Relaxed structures: TaPd

In TaPd, one Ta atom in 16 was replaced by Ce, Gd or Er. All runs used one cell of 32 atoms, in which the atoms and the lattice relaxed.

TaPd (P4/nmm), relaxed in PBEsol:
{"group": "P4/nmm", "origin": 2, "cell": {"a": 3.279, "c": 5.995}, "sites": [["Pd", "2c", 0.25, 0.25, 0.3702], ["Ta", "2c", 0.25, 0.25, 0.8554]]}

Ce substituting for Ta in TaPd (P4/nmm), 1 in 16, relaxed in PBEsol:
{"group": "I4mm", "cell": {"a": 9.321, "c": 12.07}, "sites": [["Ce", "2a", 0, 0, 0.2112], ["Pd", "2a", 0, 0, 0.4459], ["Pd", "2a", 0, 0, 0.9393], ["Pd", "4b", 0, 0.5, 0.4425], ["Pd", "8c", 0.2483, 0.2483, 0.4386], ["Pd", "8d", 0, 0.2503, 0.8103], ["Pd", "8d", 0, 0.2617, 0.3105], ["Ta", "2a", 0, 0, 0.698], ["Ta", "4b", 0, 0.5, 0.1937], ["Ta", "8c", 0.2476, 0.2476, 0.6951], ["Ta", "8d", 0, 0.2504, 0.5534], ["Ta", "8d", 0, 0.2516, 0.0504]]}

Ce substituting for Ta in TaPd (P4/nmm), 1 in 16, relaxed in r2SCAN:
{"group": "I4mm", "cell": {"a": 9.347, "c": 12.234}, "sites": [["Ce", "2a", 0, 0, 0.2133], ["Pd", "2a", 0, 0, 0.4465], ["Pd", "2a", 0, 0, 0.9404], ["Pd", "4b", 0, 0.5, 0.4433], ["Pd", "8c", 0.2481, 0.2481, 0.4389], ["Pd", "8d", 0, 0.25, 0.8098], ["Pd", "8d", 0, 0.2636, 0.3102], ["Ta", "2a", 0, 0, 0.6983], ["Ta", "4b", 0, 0.5, 0.1934], ["Ta", "8c", 0.2475, 0.2475, 0.6947], ["Ta", "8d", 0, 0.2502, 0.5534], ["Ta", "8d", 0, 0.2515, 0.0501]]}

Gd substituting for Ta in TaPd (P4/nmm), 1 in 16, spin-polarized, relaxed in PBEsol:
{"group": "I4mm", "cell": {"a": 9.307, "c": 12.084}, "sites": [["Gd", "2a", 0, 0, 0.2081], ["Pd", "2a", 0, 0, 0.4454], ["Pd", "2a", 0, 0, 0.9394], ["Pd", "4b", 0, 0.5, 0.4431], ["Pd", "8c", 0.2482, 0.2482, 0.4386], ["Pd", "8d", 0, 0.2505, 0.8099], ["Pd", "8d", 0, 0.2631, 0.3112], ["Ta", "2a", 0, 0, 0.6981], ["Ta", "4b", 0, 0.5, 0.1939], ["Ta", "8c", 0.2494, 0.2494, 0.6953], ["Ta", "8d", 0, 0.2496, 0.5535], ["Ta", "8d", 0, 0.2516, 0.0501]]}

Gd substituting for Ta in TaPd (P4/nmm), 1 in 16, spin-polarized, relaxed in r2SCAN:
{"group": "I4mm", "cell": {"a": 9.332, "c": 12.246}, "sites": [["Gd", "2a", 0, 0, 0.21], ["Pd", "2a", 0, 0, 0.4454], ["Pd", "2a", 0, 0, 0.9406], ["Pd", "4b", 0, 0.5, 0.4438], ["Pd", "8c", 0.2479, 0.2479, 0.4389], ["Pd", "8d", 0, 0.25, 0.8095], ["Pd", "8d", 0, 0.2645, 0.3106], ["Ta", "2a", 0, 0, 0.6982], ["Ta", "4b", 0, 0.5, 0.1937], ["Ta", "8c", 0.2492, 0.2492, 0.695], ["Ta", "8d", 0, 0.2494, 0.5535], ["Ta", "8d", 0, 0.2514, 0.0502]]}
